Computed properties of LiRuAl2 (Fm-3m)

This crystal was modelled from LiRuGa2 (Fm-3m) by replacing Ga by Al.

We optimised the atoms and lattice with plane-wave PBEsol in VASP, keeping the symmetry. For comparison we relaxed it with the machine-learned potential PET-OMAD-S and LDA (Quantum ESPRESSO).

Computing times, on virtual CPUs of a shared Intel Xeon server
Method | k-points | One run
PBEsol (VASP) | 11×11×11 | not given
LDA (Quantum ESPRESSO) | 11×11×11 | 50 s on 1 CPU
r2SCAN (VASP) | 11×11×11 | not given
PET-OMAD-S | n/a | under 1 s on 1 CPU
One run is the wall time to compute the 4-atom cell from scratch, at fixed geometry with those k-points, plus any analysis of its bands, orbitals and charges, which differs between methods.

The thermal expansion is from quasi-harmonic theory to first order, for the perfect crystal. Against 85 measured crystals, PBEsol's mean coefficient was typically 8% off in insulators and 12% in metals, mostly too low, and one time in ten a quarter off or more. The phonons were computed in supercells, with k-meshes of their own and a smearing of 0.3 eV. The learned potential's expansion is only a rough guide: typically 10% off PBEsol's, and at times a third or more. A metal's electrons add a small part, which the learned potential leaves out. The heat capacity is that of harmonic phonons and any free electrons at the static lattice, with the work of expansion. Against 97 measured crystals, PBEsol's heat capacity was typically 1.5% off, and one time in ten 5% or more.

Method | Formation energy (eV/atom) | Volume per atom (Å³) | Mean linear thermal expansion coefficient at 300 K (10⁻⁶/K) | Heat capacity at constant pressure at 300 K (J/(K·mol of atoms))
PBEsol | −0.474 | 13.36 | 10.4 | 21.8
PET-OMAD-S | −0.465 | 13.31 | 11.8 | 21.8
LDA | −0.510 | 12.99 | n/a | n/a

It has no band gap in PBEsol.

At 0 K, PBEsol finds no imaginary vibration at the zone centre.

The crystal is cubic, Fm-3m (No. 225), with a = 5.979 Å. Its sites are Li 4b (0, 0, 1/2); Al 8c (1/4, 1/4, 1/4); Ru 4a (0, 0, 0).